Relaxed structures: Pd2SeS3

Biaxial strain was applied to Pd2SeS3 in the (001) plane. Positive strain is tensile. Indices refer to the conventional cell of the ordered crystal (P21). The atoms and the rest of the lattice relaxed, so that the only stress is the imposed one.

Pd2SeS3 (P21), -0.8% biaxial strain in the (001) plane, relaxed in r2SCAN+rVV10:
{"group": "P2_1", "cell": {"a": 5.601, "b": 5.501, "c": 7.705, "beta": 90.11}, "sites": [["Pd", "2a", 0.2422, 0.513, 0.0008], ["Pd", "2a", 0.2497, 0.9911, 0.4998], ["S", "2a", 0.1363, 0.9026, 0.9102], ["S", "2a", 0.1394, 0.3856, 0.58], ["S", "2a", 0.3606, 0.5964, 0.4216], ["Se", "2a", 0.3616, 0.1112, 0.0985]]}

Pd2SeS3 (P21), -0.8% biaxial strain in the (001) plane, relaxed in rVV10:
{"group": "P2_1", "cell": {"a": 5.721, "b": 5.635, "c": 7.64, "beta": 90.53}, "sites": [["Pd", "2a", 0.2419, 0.4879, 0.9993], ["Pd", "2a", 0.2497, 0.0077, 0.5006], ["S", "2a", 0.1374, 0.0996, 0.0912], ["S", "2a", 0.1392, 0.6132, 0.419], ["S", "2a", 0.3609, 0.4027, 0.5792], ["Se", "2a", 0.3602, 0.889, 0.8998]]}

Pd2SeS3 (P21), -1.6% biaxial strain in the (001) plane, relaxed in r2SCAN+rVV10:
{"group": "P2_1", "cell": {"a": 5.556, "b": 5.457, "c": 7.81, "beta": 90.39}, "sites": [["Pd", "2a", 0.2423, 0.5136, 0.0008], ["Pd", "2a", 0.2497, 0.9905, 0.4997], ["S", "2a", 0.1369, 0.9051, 0.9089], ["S", "2a", 0.1407, 0.3863, 0.5812], ["S", "2a", 0.3594, 0.5945, 0.4204], ["Se", "2a", 0.361, 0.1099, 0.0998]]}

Pd2SeS3 (P21), -1.6% biaxial strain in the (001) plane, relaxed in rVV10:
{"group": "P2_1", "cell": {"a": 5.675, "b": 5.59, "c": 7.779, "beta": 90.41}, "sites": [["Pd", "2a", 0.2419, 0.4866, 0.9993], ["Pd", "2a", 0.2497, 0.009, 0.5006], ["S", "2a", 0.1381, 0.0966, 0.0919], ["S", "2a", 0.1397, 0.6138, 0.4182], ["S", "2a", 0.3605, 0.4048, 0.5799], ["Se", "2a", 0.3595, 0.8892, 0.899]]}

Pd2SeS3 (P21), -2.4% biaxial strain in the (001) plane, relaxed in r2SCAN+rVV10:
{"group": "P2_1", "cell": {"a": 5.511, "b": 5.413, "c": 7.92, "beta": 90.73}, "sites": [["Pd", "2a", 0.2424, 0.5142, 0.0007], ["Pd", "2a", 0.2497, 0.99, 0.4997], ["S", "2a", 0.1374, 0.9078, 0.9076], ["S", "2a", 0.1423, 0.3872, 0.5825], ["S", "2a", 0.3579, 0.5925, 0.4191], ["Se", "2a", 0.3605, 0.1082, 0.101]]}

Pd2SeS3 (P21), -2.4% biaxial strain in the (001) plane, relaxed in rVV10:
{"group": "P2_1", "cell": {"a": 5.629, "b": 5.544, "c": 7.897, "beta": 90.32}, "sites": [["Pd", "2a", 0.242, 0.4854, 0.9994], ["Pd", "2a", 0.2496, 0.0101, 0.5006], ["S", "2a", 0.1391, 0.0937, 0.093], ["S", "2a", 0.1404, 0.6137, 0.4172], ["S", "2a", 0.3599, 0.407, 0.5809], ["Se", "2a", 0.3585, 0.89, 0.898]]}

Pd2SeS3 (P21), -2.4% biaxial strain in the (001) plane, other dimensions held, relaxed in r2SCAN+rVV10:
{"group": "P2_1", "cell": {"a": 5.51, "b": 5.413, "c": 7.592, "beta": 90.07}, "sites": [["Pd", "2a", 0.2422, 0.4861, 0.9993], ["Pd", "2a", 0.2496, 0.0096, 0.5], ["S", "2a", 0.1389, 0.0935, 0.0959], ["S", "2a", 0.1409, 0.6124, 0.4145], ["S", "2a", 0.3593, 0.4068, 0.5834], ["Se", "2a", 0.3587, 0.8915, 0.8963]]}

Pd2SeS3 (P21), -2.4% biaxial strain in the (001) plane, other dimensions held, relaxed in rVV10:
{"group": "P2_1", "cell": {"a": 5.629, "b": 5.544, "c": 7.493, "beta": 90.61}, "sites": [["Pd", "2a", 0.2418, 0.4872, 0.9993], ["Pd", "2a", 0.2496, 0.0083, 0.4999], ["S", "2a", 0.1397, 0.0963, 0.0977], ["S", "2a", 0.1406, 0.6113, 0.4134], ["S", "2a", 0.3595, 0.4054, 0.5842], ["Se", "2a", 0.3578, 0.8915, 0.8947]]}
